Crystal record: ZrIrCo (Imma)

The starting structure is a calculated one from the Alexandria database (agm005691606).

VASP relaxed the cell in r2SCAN, with PBE PAW potentials (Co, Zr_sv, Ir), a 450 eV cutoff, Gaussian smearing of 0.1 eV. A copy was also relaxed with PBEsol (VASP) and the machine-learned potential PET-OMat-S.

Computing times, on virtual CPUs of a shared Intel Xeon server
Method | k-points | One run
r2SCAN (VASP) | 10×10×10 | not given
r2SCAN (GPAW) | 10×10×10 | 4.5 min on 8 CPUs
PBEsol (VASP) | 10×10×10 | not given
PET-OMat-S | n/a | under 1 s on 1 CPU
PBEsol+DMFT (w2dynamics) | 10×10×10 | not given
One run is the wall time to compute the 6-atom cell from scratch, at fixed geometry with those k-points, plus any analysis of its bands, orbitals and charges, which differs between methods. DMFT's k-points and times are for primitive cells, which can have fewer atoms, and one run covers its bands and all the iterations of its loop.

The properties listed below are for a state with no moment on Co. The density of states is a broadened average over interpolated bands, and can be 20% or more from the value at the Fermi level itself. The k-mesh alone can make changes of about 3% in the density of states, so its trend here is hardly resolved.

The crystal is orthorhombic (Imma). Its primitive cell in extended XYZ format, in Å:
6
Lattice="3.5257 -2.4557 2.6165 3.5257 2.4557 -2.6165 -3.5257 2.4557 2.6165" pbc="T T T"
Co 1.763 1.228 -1.308
Co -1.763 1.228 1.308
Zr 0.843 2.456 1.308
Zr 2.683 0 1.308
Ir 0 0 2.616
Ir 0 0 0

Method | Formation energy (eV/atom) | Volume per atom (Å³) | Bulk modulus (GPa) | Density of states at E_F (states/eV per atom)
r2SCAN | −0.549 | 15.10 | n/a | 1.08
PBEsol | −0.607 | 14.83 | n/a | 1.11
PET-OMat-S | −0.588 | 15.37 | 205 | n/a

It has no band gap in r2SCAN, and the states at the Fermi level are mainly Co d and Ir d. Dynamical mean-field theory (PBEsol+DMFT in w2dynamics; U = 7.3 eV and J = 0.88 eV on Co d) describes the paramagnet at 600 K. Such results depend on U and J. The paramagnet is a Fermi liquid. It has a mass enhancement of 1.3 and no large unscreened d moment.

At 0 K, PET-OMat-S finds a vibration that is very soft or unstable.